Relaxed structures: K2SrTa2O7

A uniaxial stress strained K2SrTa2O7 along [110]. Positive strain is tensile. The atoms and the rest of the lattice relaxed, so that the only stress is the imposed one.

K2SrTa2O7 (I4/mmm), relaxed in HSE06:
{"group": "I4/mmm", "cell": {"a": 3.976, "c": 21.855}, "sites": [["K", "4e", 0, 0, 0.1934], ["O", "2b", 0, 0, 0.5], ["O", "4e", 0, 0, 0.3194], ["O", "8g", 0, 0.5, 0.0872], ["Sr", "2a", 0, 0, 0], ["Ta", "4e", 0, 0, 0.4039]]}

K2SrTa2O7 (I4/mmm), -1% uniaxial strain along [110], relaxed in HSE06:
{"group": "Fmmm", "cell": {"a": 5.567, "b": 5.643, "c": 21.906}, "sites": [["K", "8i", 0, 0, 0.1936], ["O", "4b", 0, 0, 0.5], ["O", "8i", 0, 0, 0.3195], ["O", "16j", 0.25, 0.25, 0.0871], ["Sr", "4a", 0, 0, 0], ["Ta", "8i", 0, 0, 0.4038]]}

K2SrTa2O7 (I4/mmm), -1% uniaxial strain along [110], relaxed in PBEsol:
{"group": "Fmmm", "cell": {"a": 5.56, "b": 5.638, "c": 21.735}, "sites": [["K", "8i", 0, 0, 0.1932], ["O", "4b", 0, 0, 0.5], ["O", "8i", 0, 0, 0.3179], ["O", "16j", 0.25, 0.25, 0.0874], ["Sr", "4a", 0, 0, 0], ["Ta", "8i", 0, 0, 0.4034]]}

K2SrTa2O7 (I4/mmm), -1% uniaxial strain along [110], relaxed in r2SCAN:
{"group": "Fmmm", "cell": {"a": 5.571, "b": 5.647, "c": 21.822}, "sites": [["K", "8i", 0, 0, 0.1934], ["O", "4b", 0, 0, 0.5], ["O", "8i", 0, 0, 0.3183], ["O", "16j", 0.25, 0.25, 0.0877], ["Sr", "4a", 0, 0, 0], ["Ta", "8i", 0, 0, 0.4032]]}

K2SrTa2O7 (I4/mmm), -2% uniaxial strain along [110], relaxed in HSE06:
{"group": "Fmmm", "cell": {"a": 5.511, "b": 5.664, "c": 21.959}, "sites": [["K", "8i", 0, 0, 0.1939], ["O", "4b", 0, 0, 0.5], ["O", "8i", 0, 0, 0.3196], ["O", "16j", 0.25, 0.25, 0.0871], ["Sr", "4a", 0, 0, 0], ["Ta", "8i", 0, 0, 0.4038]]}

K2SrTa2O7 (I4/mmm), -2% uniaxial strain along [110], relaxed in PBEsol:
{"group": "Fmmm", "cell": {"a": 5.504, "b": 5.659, "c": 21.783}, "sites": [["K", "8i", 0, 0, 0.1935], ["O", "4b", 0, 0, 0.5], ["O", "8i", 0, 0, 0.318], ["O", "16j", 0.25, 0.25, 0.0874], ["Sr", "4a", 0, 0, 0], ["Ta", "8i", 0, 0, 0.4033]]}

K2SrTa2O7 (I4/mmm), -2% uniaxial strain along [110], relaxed in r2SCAN:
{"group": "Fmmm", "cell": {"a": 5.514, "b": 5.667, "c": 21.873}, "sites": [["K", "8i", 0, 0, 0.1937], ["O", "4b", 0, 0, 0.5], ["O", "8i", 0, 0, 0.3184], ["O", "16j", 0.25, 0.25, 0.0876], ["Sr", "4a", 0, 0, 0], ["Ta", "8i", 0, 0, 0.4032]]}

K2SrTa2O7 (I4/mmm), -3% uniaxial strain along [110], relaxed in HSE06:
{"group": "Fmmm", "cell": {"a": 5.455, "b": 5.684, "c": 22.014}, "sites": [["K", "8i", 0, 0, 0.1941], ["O", "4b", 0, 0, 0.5], ["O", "8i", 0, 0, 0.3197], ["O", "16j", 0.25, 0.25, 0.087], ["Sr", "4a", 0, 0, 0], ["Ta", "8i", 0, 0, 0.4038]]}

K2SrTa2O7 (I4/mmm), -3% uniaxial strain along [110], relaxed in PBEsol:
{"group": "Fmmm", "cell": {"a": 5.448, "b": 5.681, "c": 21.839}, "sites": [["K", "8i", 0, 0, 0.1937], ["O", "4b", 0, 0, 0.5], ["O", "8i", 0, 0, 0.3181], ["O", "16j", 0.25, 0.25, 0.0873], ["Sr", "4a", 0, 0, 0], ["Ta", "8i", 0, 0, 0.4033]]}

K2SrTa2O7 (I4/mmm), -3% uniaxial strain along [110], relaxed in r2SCAN:
{"group": "Fmmm", "cell": {"a": 5.458, "b": 5.688, "c": 21.926}, "sites": [["K", "8i", 0, 0, 0.194], ["O", "4b", 0, 0, 0.5], ["O", "8i", 0, 0, 0.3185], ["O", "16j", 0.25, 0.25, 0.0876], ["Sr", "4a", 0, 0, 0], ["Ta", "8i", 0, 0, 0.4032]]}

K2SrTa2O7 (I4/mmm), -3% uniaxial strain along [110], other dimensions held, relaxed in HSE06:
{"group": "Fmmm", "cell": {"a": 5.455, "b": 5.624, "c": 21.855}, "sites": [["K", "8i", 0, 0, 0.1947], ["O", "4b", 0, 0, 0.5], ["O", "8i", 0, 0, 0.3185], ["O", "16j", 0.25, 0.25, 0.0874], ["Sr", "4a", 0, 0, 0], ["Ta", "8i", 0, 0, 0.4031]]}

K2SrTa2O7 (I4/mmm), -3% uniaxial strain along [110], other dimensions held, relaxed in PBEsol:
{"group": "Fmmm", "cell": {"a": 5.448, "b": 5.616, "c": 21.69}, "sites": [["K", "8i", 0, 0, 0.1942], ["O", "4b", 0, 0, 0.5], ["O", "8i", 0, 0, 0.3169], ["O", "16j", 0.25, 0.25, 0.0876], ["Sr", "4a", 0, 0, 0], ["Ta", "8i", 0, 0, 0.4026]]}

K2SrTa2O7 (I4/mmm), -3% uniaxial strain along [110], other dimensions held, relaxed in r2SCAN:
{"group": "Fmmm", "cell": {"a": 5.458, "b": 5.627, "c": 21.775}, "sites": [["K", "8i", 0, 0, 0.1944], ["O", "4b", 0, 0, 0.5], ["O", "8i", 0, 0, 0.3174], ["O", "16j", 0.25, 0.25, 0.0879], ["Sr", "4a", 0, 0, 0], ["Ta", "8i", 0, 0, 0.4025]]}
